Crystal record: MnFeBi (P-62m)

MnFeBi was derived from MnFeAs (P-62m) by replacing As by Bi.

Method
r2SCAN: meta-GGA DFT (VASP), gave the structure
PBEsol: plane-wave DFT (VASP), relaxed for itself

Computing times, on virtual CPUs of a shared Intel Xeon server
Method | k-points | One run
r2SCAN (VASP) | 6×6×9 | not given
r2SCAN (GPAW) | 6×6×9 | 5.3 min on 8 CPUs
PBEsol (VASP) | 6×6×9 | not given
SCAN (VASP) | 6×6×9 | not given
One run is the wall time to compute the 9-atom cell from scratch, at fixed geometry with those k-points, plus any analysis of its bands, orbitals and charges, which differs between methods.

A machine-learned potential finds that this structure, once disturbed, distorts and gains at least 144 meV per atom. r2SCAN tends to overstate a metal's moments. The formation energy's elemental references include antiferromagnetic fcc Mn. The density of states is a broadened average over interpolated bands, and can be 20% or more from the value at the Fermi level itself. Bulk MnFeBi was computed with parallel spins. At its relaxed geometry under PBEsol, one antiparallel start ends about 145 meV per magnetic atom higher, and no other order was tried. That test may not hold for r2SCAN, which finds much larger moments.

Structure
The crystal is hexagonal (P-62m). Its primitive cell in JSON:
{"lattice_angstrom": [[3.7381, -6.4745, 0.0], [3.7381, 6.4745, 0.0], [0.0, 0.0, 3.4685]], "species": ["Mn", "Mn", "Mn", "Fe", "Fe", "Fe", "Bi", "Bi", "Bi"], "fractional": [[0.6318, 0.0, 0.5], [0.3682, 0.3682, 0.5], [0.0, 0.6318, 0.5], [0.2748, 0.0, 0.0], [0.7252, 0.7252, 0.0], [0.0, 0.2748, 0.0], [0.3333, 0.6667, 0.0], [0.6667, 0.3333, 0.0], [0.0, 0.0, 0.5]]}

Properties
Property | Method and value
Formation energy (eV/atom) | r2SCAN gives 0.456, PBEsol gives 0.569
Spin moment per atom (μB) | r2SCAN gives 2.16, PBEsol gives 1.64
Volume per atom (Å³) | r2SCAN gives 18.65, PBEsol gives 16.47
Density of states at E_F (states/eV per atom) | r2SCAN gives 0.63, PBEsol gives 0.64

It has no band gap in r2SCAN, and the states at the Fermi level are mainly Fe d. All-electron LDA in the program FLEUR disagrees on the density of states at E_F, giving 0.99 states/eV per atom. AM05 in the program Quantum ESPRESSO disagrees on the density of states at E_F, giving 0.97 states/eV per atom. Local-orbital LDA in the program CP2K has no result, as it didn't converge within the allowed steps.

Stability
At 0 K, the machine-learned potential PET-OMat-S finds it unstable against strain. In r2SCAN it is unstable against its elements.